Trigonal HgSiPCl from first principles

The starting structure is that of GaSe (P6_3/mmc), with Ga replaced by equal parts of Hg and Si and Se replaced by equal parts of P and Cl in one ordered arrangement.

How was it computed?
VASP relaxed the cell in rev-vdW-DF2, with PBE PAW potentials (Si, P, Cl, Hg), a 450 eV cutoff, Gaussian smearing of 0.1 eV. That geometry also served for r2SCAN+rVV10 (VASP).

Computing times, on virtual CPUs of a shared server
Method | k-points | One run
rev-vdW-DF2 (VASP) | 10×10×3 | 3.2 min on 1 CPU
r2SCAN+rVV10 (VASP) | 10×10×3 | 6.6 min on 2 CPUs
One run is the wall time to compute the 8-atom cell from scratch, at fixed geometry with those k-points, plus any analysis of its bands, orbitals and charges, which differs between methods.

A machine-learned potential finds that this structure, once disturbed, distorts and gains at least 269 meV per atom. Spin-orbit coupling is left out of the properties listed below, though the crystal holds Hg. The formation energy's elemental references include orthorhombic P.

What does the calculation predict?
Property | Method and value
Band gap (eV) | rev-vdW-DF2 gives 0.37, r2SCAN+rVV10 gives 0.56
Formation energy (eV/atom) | rev-vdW-DF2 gives 0.086
Volume per atom (Å³) | rev-vdW-DF2 gives 26.12
Harmonic-mean electron mass (m_e) | rev-vdW-DF2 gives 0.347, r2SCAN+rVV10 gives 0.354

In rev-vdW-DF2 the gap is indirect; the valence edge is mainly P p and Cl p.

What is known of its stability?
In rev-vdW-DF2 it is unstable against its elements.

Where are the atoms?
The crystal is trigonal (P3m1). Its primitive cell in JSON:
{"lattice_angstrom": [[4.25, 0.0, 0.0], [-2.125, 3.6806, 0.0], [0.0, 0.0, 13.3571]], "species": ["Si", "Si", "P", "P", "Cl", "Cl", "Hg", "Hg"], "fractional": [[0.3333, 0.6667, 0.1115], [0.3333, 0.6667, 0.3464], [0.6667, 0.3333, 0.3757], [0.3333, 0.6667, 0.9412], [0.3333, 0.6667, 0.5145], [0.6667, 0.3333, 0.1358], [0.6667, 0.3333, 0.6793], [0.6667, 0.3333, 0.8956]]}